CdHgSSe (P222)

This crystal was derived from Cd2SSe (P-4m2; itself made from CdSe by substitution) by making a 2 + 2 superlattice of Cd and Hg (110) planes ({100} on the underlying cubic axes).

Method
We optimised the atoms and lattice with plane-wave PBE in VASP, keeping the symmetry. For comparison we relaxed it with the machine-learned potential PET-MAD-S 1.6.

Computing times, on virtual CPUs of a shared server
Method | k-points | One run
PBE (VASP) | 4×4×2 | 4.4 min on 2 CPUs
PET-MAD-S 1.6 | n/a | under 1 s on 1 CPU
One run is the wall time to compute the 16-atom cell from scratch, at fixed geometry with those k-points, plus any analysis of its bands, orbitals and charges, which differs between methods.

The formation energy's elemental references include the S8 molecule.

Properties
Formation energy (eV/atom): PBE gives −0.388, PET-MAD-S 1.6 gives −0.513
Volume per atom (Å³): PBE gives 28.40, PET-MAD-S 1.6 gives 27.50
Bulk modulus (GPa): PET-MAD-S 1.6 gives 52

It has no band gap in PBE.

Stability
At 0 K, PET-MAD-S 1.6 finds no imaginary vibration in a supercell of 64 atoms.

Structure
The crystal is orthorhombic (P222). Its primitive cell in POSCAR format:
CdHgSSe
1.0
0 -6.0919 0
-6.1166 0 0
0 0 -12.1955
S Se Hg Cd
4 4 4 4
Direct
0 0.5 0.0032
0 0.5 0.4968
0.5 0.5 0.25
0.5 0.5 0.75
0.5 0 0.0034
0.5 0 0.4966
0 0 0.25
0 0 0.75
0.2505 0.7387 0.8765
0.7495 0.7387 0.6235
0.7495 0.2613 0.8765
0.2505 0.2613 0.6235
0.2496 0.7373 0.3735
0.7504 0.7373 0.1265
0.7504 0.2627 0.3735
0.2496 0.2627 0.1265

Cd has 2 S at 2.58 to 2.59 and 2 Se at 2.68 Å; Hg has 2 S at 2.61 to 2.62 and 2 Se at 2.69 to 2.70 Å.